Relaxed structures: Pd2F5

One point defect at a time was put into Pd2F5: F vacancy (site 3 of 5); F vacancy (site 5 of 5); Pd vacancy (site 2 of 2). The perfect cell has 28 atoms. Its lattice was held, and the atoms relaxed.

Pd2F5 (P-1), relaxed in r2SCAN:
{"group": "P-1", "cell": {"a": 5.059, "b": 5.969, "c": 6.941, "alpha": 102.73, "beta": 111.37, "gamma": 90.01}, "sites": [["F", "2i", 0.0419, 0.9946, 0.2147], ["F", "2i", 0.1732, 0.4943, 0.2146], ["F", "2i", 0.2148, 0.3685, 0.5893], ["F", "2i", 0.3744, 0.8685, 0.5895], ["F", "2i", 0.4126, 0.7501, 0.0002], ["Pd", "2i", 0.1027, 0.7017, 0.712], ["Pd", "2i", 0.3907, 0.7983, 0.2881]]}

A neutral F vacancy (site 3 of 5) in Pd2F5 (P-1), 28-atom cell, relaxed in r2SCAN:
27
Lattice="6.4634 -2.5299 -0.0967 1.3263 -5.0597 -5.8205 1.3258 5.0586 -5.8197" pbc="T T T"
Pd 7.001 -1.294 -10.545
F 3.356 -0.282 -8.917
F 7.078 -2.205 -8.802
F 4.466 -2.946 -8.009
Pd 6.408 1.366 -7.688
Pd 6.308 -3.7 -7.551
F 8.063 -4.58 -7.278
F 1.681 2.978 -7.305
Pd 3.408 -1.219 -7.093
F 5.172 -0.454 -6.958
F 5.3 -5.474 -6.626
F 2.752 -4.746 -5.858
F 2.699 0.32 -5.891
F 6.484 2.17 -5.907
F 6.363 -2.86 -5.635
F 3.767 -2.108 -5.073
F 3.818 2.879 -5.092
Pd 5.602 -1.334 -4.619
F 1.011 -2.981 -4.38
F 7.381 -0.518 -4.355
Pd 2.833 -3.778 -4.121
Pd 2.788 1.204 -4.108
F 4.74 -4.574 -3.74
F 4.703 0.263 -3.666
F 1.98 -0.317 -2.937
F 3.264 -2.848 -2.228
Pd 2.14 -1.254 -1.186

A neutral F vacancy (site 3 of 5) in Pd2F5 (P-1), 28-atom cell, relaxed in PBEsol:
27
Lattice="6.4486 -2.5132 -0.0423 1.2748 -5.0263 -5.791 1.2759 5.0295 -5.7935" pbc="T T T"
Pd 6.896 -1.282 -10.449
F 3.288 -0.293 -8.845
F 6.986 -2.205 -8.689
F 4.379 -2.909 -7.96
Pd 6.314 1.364 -7.609
Pd 6.232 -3.693 -7.486
F 1.608 2.987 -7.274
F 8.009 -4.567 -7.209
Pd 3.358 -1.22 -7.028
F 5.125 -0.432 -6.849
F 5.255 -5.411 -6.558
F 2.639 0.317 -5.872
F 2.687 -4.702 -5.836
F 6.401 2.176 -5.824
F 6.306 -2.852 -5.583
F 3.759 2.865 -5.055
F 3.726 -2.097 -5.026
Pd 5.557 -1.33 -4.565
F 0.969 -2.966 -4.348
F 7.327 -0.512 -4.288
Pd 2.793 -3.762 -4.082
Pd 2.751 1.205 -4.08
F 4.706 -4.564 -3.677
F 4.66 0.257 -3.615
F 1.948 -0.3 -2.933
F 3.218 -2.825 -2.2
Pd 2.133 -1.232 -1.173

A neutral F vacancy (site 5 of 5) in Pd2F5 (P-1), 28-atom cell, relaxed in r2SCAN:
27
Lattice="6.4634 -2.5299 -0.0967 1.3263 -5.0597 -5.8205 1.3258 5.0586 -5.8197" pbc="T T T"
Pd 6.945 -1.208 -10.624
F 6.953 -2.19 -8.837
F 3.36 -0.339 -8.773
F 4.492 -2.978 -7.952
F 4.425 2.139 -7.936
Pd 6.326 -3.792 -7.582
Pd 6.26 1.278 -7.628
F 7.973 0.458 -7.391
F 8.105 -4.621 -7.325
Pd 3.452 -1.219 -7.012
F 5.328 -0.357 -6.631
F 2.86 -4.716 -6.09
F 6.379 2.324 -5.866
F 6.393 -2.944 -5.802
F 2.733 0.356 -5.812
F 3.82 -2.102 -5.115
F 3.791 2.989 -5.112
Pd 5.663 -1.301 -4.688
F 7.449 -5.495 -4.595
F 0.986 2.037 -4.278
Pd 2.755 -3.847 -4.199
Pd 2.826 1.248 -4.06
F 4.603 -4.676 -3.829
F 4.704 0.387 -3.67
F 5.703 -2.248 -2.896
F 2.181 -0.435 -2.912
Pd 2.288 -1.263 -1.161

A neutral F vacancy (site 5 of 5) in Pd2F5 (P-1), 28-atom cell, relaxed in PBEsol:
27
Lattice="6.4486 -2.5132 -0.0423 1.2748 -5.0263 -5.791 1.2759 5.0295 -5.7935" pbc="T T T"
Pd 6.828 -1.203 -10.552
F 6.856 -2.189 -8.772
F 3.293 -0.303 -8.753
F 4.399 -2.93 -7.896
F 4.368 2.141 -7.897
Pd 6.203 1.276 -7.56
Pd 6.243 -3.746 -7.501
F 7.936 0.472 -7.297
F 8.021 -4.577 -7.246
Pd 3.384 -1.214 -6.972
F 5.251 -0.368 -6.563
F 2.802 -4.687 -5.987
F 2.672 0.33 -5.801
F 6.332 2.288 -5.799
F 6.317 -2.915 -5.706
F 3.737 -2.118 -5.059
F 3.718 2.931 -5.067
Pd 5.6 -1.284 -4.634
F 7.377 -5.459 -4.526
F 0.96 2.025 -4.285
Pd 2.729 -3.794 -4.132
Pd 2.785 1.229 -4.03
F 4.601 -4.653 -3.74
F 4.665 0.37 -3.613
F 5.685 -2.212 -2.854
F 2.146 -0.399 -2.881
Pd 2.27 -1.249 -1.126

A neutral Pd vacancy (site 2 of 2) in Pd2F5 (P-1), 28-atom cell, relaxed in r2SCAN:
27
Lattice="6.4634 -2.5299 -0.0967 1.3263 -5.0597 -5.8205 1.3258 5.0586 -5.8197" pbc="T T T"
Pd 6.933 -1.269 -10.531
F 7.033 -2.146 -8.765
F 3.451 -0.253 -8.81
F 4.412 -2.854 -7.997
F 4.441 2.15 -8.013
Pd 6.324 -3.768 -7.637
Pd 6.261 1.233 -7.555
F 8.094 0.418 -7.376
F 1.755 -1.988 -7.337
Pd 3.542 -1.201 -7.013
F 5.383 -0.424 -6.776
F 5.255 -5.457 -6.641
F 6.504 -3.016 -5.95
F 2.685 -4.791 -5.874
F 2.84 0.359 -5.943
F 6.259 2.159 -5.783
F 3.558 -2.239 -5.257
F 3.75 2.926 -5.078
F 7.433 -5.534 -4.479
F 1.189 2.004 -4.463
Pd 2.791 -3.772 -4.156
Pd 2.846 1.242 -4.111
F 4.644 -4.577 -3.748
F 4.646 0.506 -3.627
F 2.081 -0.303 -3.022
F 5.77 -2.323 -2.439
Pd 2.086 -1.233 -1.23

A neutral Pd vacancy (site 2 of 2) in Pd2F5 (P-1), 28-atom cell, relaxed in PBEsol:
27
Lattice="6.4486 -2.5132 -0.0423 1.2748 -5.0263 -5.791 1.2759 5.0295 -5.7935" pbc="T T T"
Pd 6.836 -1.259 -10.447
F 3.362 -0.265 -8.766
F 6.955 -2.135 -8.666
F 4.344 -2.838 -7.942
Pd 6.244 -3.744 -7.575
Pd 6.177 1.23 -7.49
F 1.675 -1.982 -7.312
F 8.007 0.424 -7.269
Pd 3.463 -1.185 -6.961
F 5.31 -0.411 -6.702
F 5.218 -5.408 -6.577
F 2.621 -4.751 -5.851
F 6.424 -2.979 -5.894
F 2.761 0.386 -5.893
F 6.203 2.125 -5.704
F 3.513 -2.211 -5.206
F 3.706 2.906 -5.04
F 7.376 -5.493 -4.402
F 1.162 1.995 -4.397
Pd 2.751 -3.751 -4.121
Pd 2.823 1.234 -4.062
F 4.616 -4.565 -3.683
F 4.616 0.493 -3.584
F 2.05 -0.309 -3.002
F 5.741 -2.299 -2.406
F 3.077 -2.879 -2.18
Pd 2.08 -1.227 -1.205
